Relaxed structures: Pd2Ni2GeTi

In Pd2Ni2GeTi, a fraction x of the Pd atoms was replaced by Pt. Every composition used one cell of 12 atoms with 4 of these sites, and the atoms and the lattice relaxed.

Pd3PtNi4Ge2Ti2 (I4mm), unstable to distortion according to a learned potential, relaxed in PBEsol (VASP):
{"group": "I4mm", "cell": {"a": 5.106, "c": 12.589}, "sites": [["Ge", "2a", 0, 0, 0.3689], ["Ge", "2a", 0, 0, 0.8686], ["Ni", "8c", 0.2498, 0.2498, 0.4955], ["Pd", "2a", 0, 0, 0.6722], ["Pd", "4b", 0, 0.5, 0.3205], ["Pt", "2a", 0, 0, 0.1715], ["Ti", "4b", 0, 0.5, 0.1216]]}

PdPtNi2GeTi (P4mm), relaxed in r2SCAN (VASP):
{"group": "P4mm", "cell": {"a": 3.618, "c": 6.398}, "sites": [["Ge", "1b", 0.5, 0.5, 0.7379], ["Ni", "2c", 0, 0.5, 0.9911], ["Pd", "1b", 0.5, 0.5, 0.3498], ["Pt", "1a", 0, 0, 0.637], ["Ti", "1a", 0, 0, 0.2408]]}

PdPtNi2GeTi (P4mm), relaxed in PBEsol (VASP):
{"group": "P4mm", "cell": {"a": 3.597, "c": 6.363}, "sites": [["Ge", "1a", 0, 0, 0.737], ["Ni", "2c", 0, 0.5, 0.9922], ["Pd", "1a", 0, 0, 0.3482], ["Pt", "1b", 0.5, 0.5, 0.6367], ["Ti", "1b", 0.5, 0.5, 0.2413]]}

PdPt3Ni4Ge2Ti2 (I4mm), unstable to distortion according to a learned potential, relaxed in PBEsol (VASP):
{"group": "I4mm", "cell": {"a": 5.14, "c": 12.494}, "sites": [["Ge", "4b", 0, 0.5, 0.3676], ["Ni", "8c", 0.2498, 0.2498, 0.4954], ["Pd", "2a", 0, 0, 0.8234], ["Pt", "2a", 0, 0, 0.3229], ["Pt", "4b", 0, 0.5, 0.1693], ["Ti", "2a", 0, 0, 0.1225], ["Ti", "2a", 0, 0, 0.6232]]}

Pt2Ni2GeTi (P4mm), relaxed in r2SCAN (VASP):
{"group": "P4mm", "cell": {"a": 3.658, "c": 6.29}, "sites": [["Ge", "1b", 0.5, 0.5, 0.7351], ["Ni", "2c", 0, 0.5, 0.9899], ["Pt", "1a", 0, 0, 0.6466], ["Pt", "1b", 0.5, 0.5, 0.3408], ["Ti", "1a", 0, 0, 0.2454]]}

Pt2Ni2GeTi (P4mm), relaxed in PBEsol (VASP):
{"group": "P4mm", "cell": {"a": 3.639, "c": 6.25}, "sites": [["Ge", "1a", 0, 0, 0.7342], ["Ni", "2c", 0, 0.5, 0.9914], ["Pt", "1a", 0, 0, 0.3376], ["Pt", "1b", 0.5, 0.5, 0.647], ["Ti", "1b", 0.5, 0.5, 0.246]]}
